Relaxed structures: Hf3Cu4Ge2

In Hf3Cu4Ge2, every Ge atom was replaced by Ga or As. Each began in the structure of Hf3Cu4Ge2, and the atoms and the lattice relaxed within its symmetry.

Hf3Cu4Ga2 (P-62m), relaxed in LDA (VASP):
{"group": "P-62m", "cell": {"a": 6.307, "c": 3.867}, "sites": [["Cu", "1b", 0, 0, 0.5], ["Cu", "3f", 0, 0.2377, 0], ["Ga", "2c", "1/3", "2/3", 0], ["Hf", "3g", 0, 0.5952, 0.5]]}

Hf3Cu4As2 (P-62m), relaxed in LDA (VASP):
{"group": "P-62m", "cell": {"a": 6.231, "c": 3.927}, "sites": [["As", "2c", "1/3", "2/3", 0], ["Cu", "1b", 0, 0, 0.5], ["Cu", "3f", 0, 0.237, 0], ["Hf", "3g", 0, 0.5865, 0.5]]}
